Relaxed structures: TiTaAl2

In TiTaAl2, every Al atom was replaced by Cu or Ge. Each began in the structure of TiTaAl2, and the atoms and the lattice relaxed within its symmetry.

TiTaAl2 (Pmmm), relaxed in PBE (Quantum ESPRESSO):
{"group": "Pmmm", "cell": {"a": 2.84, "b": 4.098, "c": 5.662}, "sites": [["Al", "2q", 0, 0, 0.2484], ["Ta", "1h", 0.5, 0.5, 0.5], ["Ti", "1f", 0.5, 0.5, 0]]}

TiTaAl2 (Pmmm), relaxed in r2SCAN (VASP):
{"group": "Pmmm", "cell": {"a": 2.828, "b": 4.077, "c": 5.647}, "sites": [["Al", "2q", 0, 0, 0.249], ["Ta", "1h", 0.5, 0.5, 0.5], ["Ti", "1f", 0.5, 0.5, 0]]}

TiTaGe2 (P4/mmm), unstable to distortion according to a learned potential, relaxed in PBEsol (VASP):
{"group": "P4/mmm", "cell": {"a": 3.361, "c": 5.618}, "sites": [["Ge", "2g", 0, 0, 0.2466], ["Ta", "1d", 0.5, 0.5, 0.5], ["Ti", "1c", 0.5, 0.5, 0]]}

TiTaGe2 (P4/mmm), unstable to distortion according to a learned potential, relaxed in PBE (Quantum ESPRESSO):
{"group": "P4/mmm", "cell": {"a": 3.407, "c": 5.686}, "sites": [["Ge", "2g", 0, 0, 0.2475], ["Ta", "1d", 0.5, 0.5, 0.5], ["Ti", "1c", 0.5, 0.5, 0]]}

TiTaGe2 (P4/mmm), unstable to distortion according to a learned potential, relaxed in r2SCAN (VASP):
{"group": "P4/mmm", "cell": {"a": 3.39, "c": 5.641}, "sites": [["Ge", "2g", 0, 0, 0.2481], ["Ta", "1d", 0.5, 0.5, 0.5], ["Ti", "1c", 0.5, 0.5, 0]]}

TiTaCu2 (Pmmm), held on the lattice of TiTaAl2, relaxed in PBEsol (VASP):
{"group": "Pmmm", "cell": {"a": 2.814, "b": 4.062, "c": 5.615}, "sites": [["Cu", "2q", 0, 0, 0.2538], ["Ta", "1h", 0.5, 0.5, 0.5], ["Ti", "1f", 0.5, 0.5, 0]]}
